Relaxed structures: K6ZnCdH10

Biaxial strain was applied to K6ZnCdH10 in the (001) plane. Positive strain is tensile. The atoms and the rest of the lattice relaxed, so that the only stress is the imposed one.

K6ZnCdH10 (I-42m), relaxed in r2SCAN (VASP):
{"group": "I-42m", "cell": {"a": 7.527, "c": 11.413}, "sites": [["Cd", "2a", 0, 0, 0], ["H", "4d", 0, 0.5, 0.25], ["H", "8i", 0.1244, 0.1244, 0.4135], ["H", "8i", 0.1352, 0.1352, 0.0966], ["K", "4c", 0, 0.5, 0], ["K", "8i", 0.1783, 0.1783, 0.7463], ["Zn", "2b", 0, 0, 0.5]]}

K6ZnCdH10 (I-42m), -2% biaxial strain in the (001) plane, relaxed in r2SCAN (VASP):
{"group": "I-42m", "cell": {"a": 7.377, "c": 11.57}, "sites": [["Cd", "2a", 0, 0, 0], ["H", "4d", 0, 0.5, 0.25], ["H", "8i", 0.1264, 0.1264, 0.4142], ["H", "8i", 0.1372, 0.1372, 0.0961], ["K", "4c", 0, 0.5, 0], ["K", "8i", 0.1768, 0.1768, 0.7466], ["Zn", "2b", 0, 0, 0.5]]}

K6ZnCdH10 (I-42m), -2% biaxial strain in the (001) plane, relaxed in PBEsol (VASP):
{"group": "I-42m", "cell": {"a": 7.318, "c": 11.464}, "sites": [["Cd", "2a", 0, 0, 0], ["H", "4d", 0, 0.5, 0.25], ["H", "8i", 0.1275, 0.1275, 0.4134], ["H", "8i", 0.1378, 0.1378, 0.0964], ["K", "4c", 0, 0.5, 0], ["K", "8i", 0.1767, 0.1767, 0.7466], ["Zn", "2b", 0, 0, 0.5]]}

K6ZnCdH10 (I-42m), -1% biaxial strain in the (001) plane, relaxed in r2SCAN (VASP):
{"group": "I-42m", "cell": {"a": 7.453, "c": 11.489}, "sites": [["Cd", "2a", 0, 0, 0], ["H", "4d", 0, 0.5, 0.25], ["H", "8i", 0.1253, 0.1253, 0.4138], ["H", "8i", 0.1362, 0.1362, 0.0963], ["K", "4c", 0, 0.5, 0], ["K", "8i", 0.1776, 0.1776, 0.7465], ["Zn", "2b", 0, 0, 0.5]]}

K6ZnCdH10 (I-42m), -1% biaxial strain in the (001) plane, relaxed in PBEsol (VASP):
{"group": "I-42m", "cell": {"a": 7.392, "c": 11.386}, "sites": [["Cd", "2a", 0, 0, 0], ["H", "4d", 0, 0.5, 0.25], ["H", "8i", 0.1265, 0.1265, 0.4131], ["H", "8i", 0.1368, 0.1368, 0.0966], ["K", "4c", 0, 0.5, 0], ["K", "8i", 0.1775, 0.1775, 0.7464], ["Zn", "2b", 0, 0, 0.5]]}

K6ZnCdH10 (I-42m), +1% biaxial strain in the (001) plane, relaxed in r2SCAN (VASP):
{"group": "I-42m", "cell": {"a": 7.603, "c": 11.336}, "sites": [["Cd", "2a", 0, 0, 0], ["H", "4d", 0, 0.5, 0.25], ["H", "8i", 0.1234, 0.1234, 0.4132], ["H", "8i", 0.1343, 0.1343, 0.0968], ["K", "4c", 0, 0.5, 0], ["K", "8i", 0.1789, 0.1789, 0.7461], ["Zn", "2b", 0, 0, 0.5]]}

K6ZnCdH10 (I-42m), +1% biaxial strain in the (001) plane, relaxed in PBEsol (VASP):
{"group": "I-42m", "cell": {"a": 7.542, "c": 11.235}, "sites": [["Cd", "2a", 0, 0, 0], ["H", "4d", 0, 0.5, 0.25], ["H", "8i", 0.1245, 0.1245, 0.4124], ["H", "8i", 0.1348, 0.1348, 0.0972], ["K", "4c", 0, 0.5, 0], ["K", "8i", 0.1787, 0.1787, 0.746], ["Zn", "2b", 0, 0, 0.5]]}

K6ZnCdH10 (I-42m), +2% biaxial strain in the (001) plane, relaxed in r2SCAN (VASP):
{"group": "I-42m", "cell": {"a": 7.678, "c": 11.262}, "sites": [["Cd", "2a", 0, 0, 0], ["H", "4d", 0, 0.5, 0.25], ["H", "8i", 0.1224, 0.1224, 0.4129], ["H", "8i", 0.1334, 0.1334, 0.0971], ["K", "4c", 0, 0.5, 0], ["K", "8i", 0.1795, 0.1795, 0.7459], ["Zn", "2b", 0, 0, 0.5]]}

K6ZnCdH10 (I-42m), +2% biaxial strain in the (001) plane, relaxed in PBEsol (VASP):
{"group": "I-42m", "cell": {"a": 7.616, "c": 11.162}, "sites": [["Cd", "2a", 0, 0, 0], ["H", "4d", 0, 0.5, 0.25], ["H", "8i", 0.1235, 0.1235, 0.412], ["H", "8i", 0.1339, 0.1339, 0.0975], ["K", "4c", 0, 0.5, 0], ["K", "8i", 0.1793, 0.1793, 0.7458], ["Zn", "2b", 0, 0, 0.5]]}

K6ZnCdH10 (I-42m), +2% biaxial strain in the (001) plane, other dimensions held, relaxed in r2SCAN (VASP):
{"group": "I-42m", "cell": {"a": 7.678, "c": 11.413}, "sites": [["Cd", "2a", 0, 0, 0], ["H", "4d", 0, 0.5, 0.25], ["H", "8i", 0.1223, 0.1223, 0.4135], ["H", "8i", 0.1332, 0.1332, 0.0966], ["K", "4c", 0, 0.5, 0], ["K", "8i", 0.1791, 0.1791, 0.7457], ["Zn", "2b", 0, 0, 0.5]]}

K6ZnCdH10 (I-42m), +2% biaxial strain in the (001) plane, other dimensions held, relaxed in PBEsol (VASP):
{"group": "I-42m", "cell": {"a": 7.616, "c": 11.31}, "sites": [["Cd", "2a", 0, 0, 0], ["H", "4d", 0, 0.5, 0.25], ["H", "8i", 0.1233, 0.1233, 0.4127], ["H", "8i", 0.1337, 0.1337, 0.097], ["K", "4c", 0, 0.5, 0], ["K", "8i", 0.179, 0.179, 0.7456], ["Zn", "2b", 0, 0, 0.5]]}
